Crystal record: Ca2Ti4V2O13 (C2/m)

The starting structure is that of Ba2Ti6O13 (C2/m), with the Ti on one of its sites replaced by V, and Ba replaced by Ca.

Method
VASP relaxed the atoms and the lattice in PBE+U, with PBE PAW potentials (O, Ca_pv, Ti_pv, V_pv), a 520 eV cutoff, Gaussian smearing of 0.05 eV, U = 3.25 eV on V d and 6×6×3 k-points along the computed cell's own vectors. r2SCAN was run once at that geometry, with no U, from the same starting spins. The spins are collinear and spin–orbit coupling is left out, so no moment has an orbital part. An atom's moment is the part within a sphere round it, so the atoms' moments needn't add up to the cell's. In a test, such moments on V to Ni lay typically 0.2 to 0.4 μB from measured ordered moments. In a test, a search of spin orders like the one below ended with antiparallel spins for three in four known antiferromagnets, and with parallel ones for seven in eight ferromagnets.

Computing times, on virtual CPUs of a shared server
Method | k-points | Work | Runs | Total CPU time
PBE+U (VASP) | 6×6×3 | 1 cell of 21 atoms, relaxed | 3 | 3.4 h
r2SCAN (VASP) | 6×6×3 | 1 cell of 21 atoms, fixed geometry | 1 | 2 h
A total includes any relaxation, mostly from another method's geometry, and further runs for band edges, spin states, other properties or references, whose cells and meshes can differ.

A machine-learned potential finds that the relaxed structure, once disturbed, distorts and gains about 6 meV per atom or more. The PBE+U formation energy is against the pure elements, each relaxed by the same method but with no U on V. It includes the fitted corrections of Wang et al. (2021) that the Materials Project uses: −0.687 eV for each O and −1.700 eV for each V. In a test on known compounds, such values lay typically 0.05 eV per atom from measured enthalpies, and over 0.18 in one case of ten. It doesn't show whether the crystal is stable against other compounds.

Results
Net spin moment of the 21-atom cell: PBE+U gives 4.00 μB, r2SCAN gives 4.00 μB
Formation energy: PBE+U gives −3.240 eV/atom
Volume: PBE+U gives 12.51 Å³ per atom

In PBE+U the state given has parallel spins, and a gap at the computed k-points. Its spins started with sizes of 0.6 μB on Ti and 3 μB on V. The crystal was first relaxed from a start with parallel spins, and one other pattern of signs was then tried at that geometry. The first state is the one given. The other had antiparallel spins that cancel, and lay 2 meV per atom of V above it. So small a difference leaves the true order open. The relaxation kept the symmetry of the atoms and their starting spins. Any distortions of under 0.02 Å were then averaged out.

Structure
The crystal is monoclinic (C2/m). Its 21-atom cell in fractional coordinates:
a, b, c = 3.761, 7.741, 9.415 Å; α, β, γ = 98.65°, 90°, 104.06°
O 0.5 0 0
O 0.4394 0.8788 0.722
O 0.5606 0.1212 0.278
O 0.3811 0.7623 0.3809
O 0.6189 0.2377 0.6191
O 0.348 0.696 0.1
O 0.652 0.304 0.9
O 0.2079 0.4159 0.4204
O 0.8569 0.7139 0.888
O 0.1431 0.2861 0.112
O 0.2575 0.515 0.7613
O 0.7425 0.485 0.2387
O 0.7921 0.5841 0.5796
Ca 0.0414 0.0829 0.7558
Ca 0.9586 0.9171 0.2442
Ti 0.2778 0.5555 0.2406
Ti 0.7222 0.4445 0.7594
Ti 0.6169 0.2339 0.098
Ti 0.3831 0.7661 0.902
V 0.6697 0.3393 0.4301
V 0.3303 0.6607 0.5699

Spin moments in μB, in the same order of atoms:
PBE+U: 0.00 0.00 0.00 0.00 0.00 0.00 0.00 −0.01 0.00 0.00 0.00 0.00 −0.01 0.01 0.01 0.02 0.02 0.01 0.01 1.87 1.87
r2SCAN: 0.00 −0.01 −0.01 0.00 0.00 0.00 0.00 −0.01 0.00 0.00 0.00 0.00 −0.01 0.01 0.01 0.04 0.04 0.03 0.03 1.81 1.81